Relaxed structures: MgY3Cu8

One point defect at a time was put into MgY3Cu8: Cu vacancy (site 1 of 4); Cu vacancy (site 4 of 4); Y vacancy (next to 12 Cu, 1 Mg and 3 Y). The perfect cell has 36 atoms. Its lattice was held, and the atoms relaxed.

MgY3Cu8 (Cm), relaxed in r2SCAN:
{"group": "Cm", "cell": {"a": 8.912, "b": 5.145, "c": 8.948, "beta": 109.39}, "sites": [["Cu", "2a", 0.067, 0.5, 0.1996], ["Cu", "2a", 0.0716, 0, 0.7049], ["Cu", "2a", 0.3163, 0, 0.9493], ["Cu", "2a", 0.3184, 0.5, 0.4549], ["Cu", "4b", 0.3162, 0.2506, 0.1995], ["Cu", "4b", 0.3168, 0.245, 0.7048], ["Mg", "2a", 0.1336, 0.5, 0.9016], ["Y", "2a", 0.0115, 0.5, 0.5338], ["Y", "2a", 0.1258, 0, 0.3772], ["Y", "2a", 0.4996, 0.5, 0.9995]]}

MgY3Cu8 (Cm), relaxed in PBEsol:
{"group": "Cm", "cell": {"a": 8.837, "b": 5.102, "c": 8.874, "beta": 109.39}, "sites": [["Cu", "2a", 0.1818, 0, 0.5456], ["Cu", "2a", 0.1836, 0.5, 0.0505], ["Cu", "2a", 0.429, 0.5, 0.2952], ["Cu", "2a", 0.4329, 0, 0.8001], ["Cu", "4b", 0.183, 0.2542, 0.2953], ["Cu", "4b", 0.1836, 0.2495, 0.8001], ["Mg", "2a", 0.3669, 0, 0.0999], ["Y", "2a", 0.374, 0.5, 0.622], ["Y", "2a", 0.489, 0, 0.4677], ["Y", "2a", 0.4998, 0.5, 0.9988]]}

A neutral Cu vacancy (site 1 of 4) in MgY3Cu8 (Cm), 36-atom cell, relaxed in r2SCAN:
35
Lattice="-7.718 -4.456 0 0 -8.912 0 2.5727 1.4853 8.4401" pbc="T T T"
Y -5.378 -8.777 0.032
Y -2.36 -4.333 0.048
Y 0.001 -0.27 0.032
Cu -2.576 -7.425 0.407
Cu -5.146 -2.974 0.407
Mg -2.794 -10.271 0.823
Mg -0.001 -6.196 0.823
Mg -4.938 -5.821 0.872
Cu -5.173 -10.419 2.457
Cu -1.319 -8.182 2.457
Cu -3.859 -8.132 2.469
Cu -2.547 -5.958 2.476
Cu -6.399 -3.732 2.469
Cu -3.86 -3.682 2.476
Cu -1.222 -3.676 2.542
Cu -6.467 -8.129 2.561
Cu 0.017 -1.536 2.561
Y -2.579 -10.39 3.904
Y 0.004 -5.951 3.904
Y -5.132 -5.934 3.971
Cu -5.135 -8.934 4.582
Cu -0.014 -8.892 4.582
Cu -2.562 -4.45 4.579
Y -5.145 -11.822 5.272
Y -2.52 -7.457 5.272
Y -0.053 -3.001 5.304
Cu -3.847 -5.191 6.649
Cu -5.148 -7.455 6.656
Cu 1.261 -0.731 6.656
Cu -3.857 -9.661 6.781
Cu -1.284 -9.647 6.786
Cu -0.004 -7.421 6.781
Cu -1.299 -5.196 6.792
Cu 1.294 -5.2 6.786
Cu -2.576 -2.983 6.792

A neutral Cu vacancy (site 1 of 4) in MgY3Cu8 (Cm), 36-atom cell, relaxed in PBEsol:
35
Lattice="-7.6529 -4.4184 0 0 -8.8368 0 2.551 1.4728 8.3706" pbc="T T T"
Y -5.264 -8.743 0.006
Y -2.402 -4.332 0.015
Y 0.001 -0.187 0.006
Cu -2.554 -7.363 0.41
Cu -5.102 -2.949 0.41
Mg -2.707 -10.221 0.842
Mg -0.001 -6.071 0.842
Mg -4.954 -5.806 0.875
Cu -5.126 -10.328 2.446
Cu -1.304 -8.112 2.446
Cu -6.408 -8.07 2.511
Cu -3.828 -8.07 2.457
Cu -2.528 -5.904 2.461
Cu -6.351 -3.699 2.457
Cu -3.826 -3.656 2.461
Cu -1.224 -3.653 2.493
Cu 0.011 -1.514 2.511
Y -2.554 -10.305 3.898
Y -5.093 -5.886 3.945
Y 0.003 -5.896 3.898
Cu -5.094 -8.858 4.553
Cu -0.014 -8.819 4.553
Cu -2.54 -4.412 4.55
Y -5.101 -11.74 5.216
Y -2.514 -7.384 5.216
Y -0.036 -2.966 5.233
Cu -5.104 -7.38 6.622
Cu -3.822 -5.152 6.62
Cu 1.26 -0.73 6.622
Cu -3.829 -9.578 6.721
Cu -1.272 -9.564 6.722
Cu -0.006 -7.364 6.721
Cu 1.285 -5.156 6.722
Cu -1.286 -5.148 6.724
Cu -2.55 -2.958 6.724

A neutral Cu vacancy (site 4 of 4) in MgY3Cu8 (Cm), 36-atom cell, relaxed in r2SCAN:
35
Lattice="-7.718 -4.456 0 0 -8.912 0 2.5727 1.4853 8.4401" pbc="T T T"
Y -5.27 -8.847 0.181
Cu -5.143 -11.854 0.443
Cu -2.608 -7.435 0.421
Cu -0.054 -2.942 0.431
Mg -2.636 -10.357 0.81
Mg -0.095 -6.007 0.764
Mg -5.135 -5.835 0.773
Cu -5.054 -10.482 2.535
Cu -3.737 -8.199 2.536
Cu -1.261 -8.124 2.492
Cu -2.566 -5.979 2.478
Cu -3.875 -3.76 2.503
Cu -6.396 -3.712 2.476
Cu -1.245 -3.684 2.475
Cu 0.006 -1.538 2.472
Y -2.561 -10.387 3.938
Y -5.157 -6.034 3.882
Y 0.058 -5.887 3.86
Cu -2.564 -4.471 4.581
Cu 0.01 -0.001 4.569
Cu -5.085 -8.943 4.659
Y -5.157 -3.02 5.235
Y -2.521 -7.388 5.313
Y -0.042 -2.961 5.272
Cu 1.275 -5.208 6.725
Cu -2.584 -2.957 6.749
Cu 1.268 -0.743 6.726
Cu -3.842 -9.654 6.789
Cu -1.29 -9.631 6.776
Cu -5.148 -7.436 6.756
Cu -0.007 -7.419 6.761
Cu -3.868 -5.202 6.761
Cu -1.297 -5.188 6.767
Y 0.014 -2.936 8.438
Y 2.55 1.461 8.427

A neutral Cu vacancy (site 4 of 4) in MgY3Cu8 (Cm), 36-atom cell, relaxed in PBEsol:
35
Lattice="-7.6529 -4.4184 0 0 -8.8368 0 2.551 1.4728 8.3706" pbc="T T T"
Y -5.204 -8.783 0.144
Cu -5.099 -11.756 0.437
Cu -2.583 -7.373 0.419
Cu -0.043 -2.923 0.426
Mg -2.599 -10.28 0.819
Mg -0.08 -5.943 0.783
Mg -5.097 -5.802 0.789
Cu -5.027 -10.375 2.513
Cu -3.728 -8.127 2.513
Cu -1.255 -8.061 2.472
Cu -2.546 -5.922 2.461
Cu -6.348 -3.679 2.46
Cu -3.842 -3.721 2.481
Cu -1.24 -3.659 2.456
Cu 0.007 -1.519 2.454
Y -2.543 -10.301 3.917
Y -5.111 -5.969 3.87
Y 0.05 -5.846 3.852
Cu 0.008 0 4.54
Cu -5.051 -8.862 4.61
Cu -2.544 -4.431 4.551
Y -5.112 -2.987 5.191
Y -0.032 -2.938 5.214
Y -2.509 -7.332 5.257
Cu -3.812 -9.572 6.726
Cu -1.278 -9.552 6.713
Cu -5.104 -7.372 6.7
Cu -0.008 -7.358 6.7
Cu -3.834 -5.158 6.703
Cu 1.267 -5.163 6.671
Cu -1.284 -5.146 6.703
Cu -2.558 -2.934 6.69
Cu 1.26 -0.737 6.669
Y 2.533 1.455 8.348
Y 0.01 -2.92 8.353

A neutral Y vacancy (next to 12 Cu, 1 Mg and 3 Y) in MgY3Cu8 (Cm), 36-atom cell, relaxed in r2SCAN:
35
Lattice="-7.718 -4.456 0 0 -8.912 0 2.5727 1.4853 8.4401" pbc="T T T"
Cu -5.124 -2.982 0.431
Cu 0.001 -2.946 0.431
Cu -2.565 -7.422 0.496
Mg -2.592 -10.352 0.921
Mg -5.116 -5.98 0.921
Mg -0.035 -5.962 1.505
Cu -5.098 -10.338 2.425
Cu -1.248 -8.277 2.437
Cu -6.357 -8.158 2.425
Cu -2.647 -5.854 2.437
Cu -6.434 -3.804 2.421
Cu -1.366 -3.67 2.421
Cu -3.793 -8.131 2.511
Cu -3.927 -3.659 2.522
Cu 0.013 -1.572 2.522
Y -5.16 -5.933 4.104
Y -2.573 -1.502 4.104
Cu -4.931 -8.789 4.639
Cu -2.791 -4.338 4.664
Cu -0.006 -0.248 4.664
Y -5.706 -11.564 4.932
Y -2.045 -7.122 4.915
Y -0.004 -3.616 4.932
Cu -3.856 -9.697 6.684
Cu -1.293 -9.635 6.737
Cu -5.18 -7.403 6.684
Cu -3.845 -5.214 6.737
Cu -2.529 -2.978 6.739
Cu 1.302 -0.702 6.739
Cu -0.013 -7.451 6.931
Cu -1.314 -5.198 6.931
Cu 1.366 -5.153 6.941
Y -2.718 -7.51 8.263
Y -5.075 -2.964 8.294
Y 0.041 -2.913 8.294

A neutral Y vacancy (next to 12 Cu, 1 Mg and 3 Y) in MgY3Cu8 (Cm), 36-atom cell, relaxed in PBEsol:
35
Lattice="-7.6529 -4.4184 0 0 -8.8368 0 2.551 1.4728 8.3706" pbc="T T T"
Cu -5.085 -2.955 0.419
Cu 0 -2.927 0.419
Cu -2.544 -7.36 0.489
Mg -2.567 -10.271 0.917
Mg -5.076 -5.925 0.917
Mg -0.031 -5.909 1.483
Cu -5.055 -10.255 2.41
Cu -1.242 -8.203 2.424
Cu -6.306 -8.087 2.41
Cu -2.623 -5.811 2.424
Cu -6.378 -3.771 2.406
Cu -1.353 -3.638 2.406
Cu -3.764 -8.064 2.492
Cu -3.892 -3.629 2.495
Cu 0.013 -1.556 2.495
Y -5.113 -5.885 4.075
Y -2.551 -1.485 4.075
Cu -4.899 -8.72 4.594
Cu -2.757 -4.305 4.61
Cu -0.004 -0.235 4.61
Y -5.642 -11.473 4.9
Y -2.04 -7.069 4.887
Y -0.003 -3.568 4.9
Cu -3.823 -9.607 6.636
Cu -5.129 -7.344 6.636
Cu -1.28 -9.558 6.68
Cu -3.815 -5.166 6.68
Cu -2.515 -2.952 6.68
Cu 1.288 -0.702 6.68
Cu -0.011 -7.391 6.868
Cu -1.304 -5.151 6.868
Cu 1.348 -5.113 6.881
Y -2.684 -7.441 8.202
Y -5.037 -2.938 8.228
Y 0.039 -2.893 8.228
